Relaxed structures: Ag2HgSnSTe3

In Ag2HgSnSTe3, a fraction x of the S atoms was replaced by O. Every composition used one cell of 16 atoms with 2 of these sites, and the atoms and the lattice relaxed.

Ag4Hg2Sn2SOTe6 (Cm), relaxed in PBEsol (VASP):
{"group": "Cm", "cell": {"a": 12.104, "b": 8.828, "c": 8.823, "beta": 91.34}, "sites": [["Ag", "4b", 0.0173, 0.2056, 0.0237], ["Ag", "4b", 0.4882, 0.2237, 0.5134], ["Hg", "2a", 0.2287, 0.5, 0.233], ["Hg", "2a", 0.2606, 0, 0.6913], ["O", "2a", 0.1222, 0, 0.0337], ["S", "2a", 0.1106, 0.5, 0.4873], ["Sn", "2a", 0.2232, 0, 0.2124], ["Sn", "2a", 0.2264, 0.5, 0.7185], ["Te", "2a", 0.0879, 0.5, 0.9709], ["Te", "2a", 0.0934, 0, 0.4747], ["Te", "4b", 0.3673, 0.2461, 0.2474], ["Te", "4b", 0.3736, 0.2614, 0.7708]]}

Ag2HgSnOTe3 (Cm), relaxed in r2SCAN (VASP):
{"group": "Cm", "cell": {"a": 8.472, "b": 8.808, "c": 7.415, "beta": 124.6}, "sites": [["Ag", "4b", 0.4794, 0.3068, 0.9825], ["Hg", "2a", 0.0336, 0, 0.5467], ["O", "2a", 0.3555, 0.5, 0.7303], ["Sn", "2a", 0.0698, 0.5, 0.5484], ["Te", "2a", 0.4397, 0, 0.8251], ["Te", "4b", 0.3768, 0.2443, 0.2694]]}

Ag2HgSnOTe3 (Cm), relaxed in PBEsol (VASP):
{"group": "Cm", "cell": {"a": 8.447, "b": 8.727, "c": 7.295, "beta": 125.24}, "sites": [["Ag", "4b", 0.0086, 0.1962, 0.9819], ["Hg", "2a", 0.0124, 0.5, 0.5489], ["O", "2a", 0.3684, 0.5, 0.7359], ["Sn", "2a", 0.4741, 0.5, 0.5496], ["Te", "2a", 0.3852, 0, 0.8302], ["Te", "4b", 0.393, 0.2545, 0.2629]]}
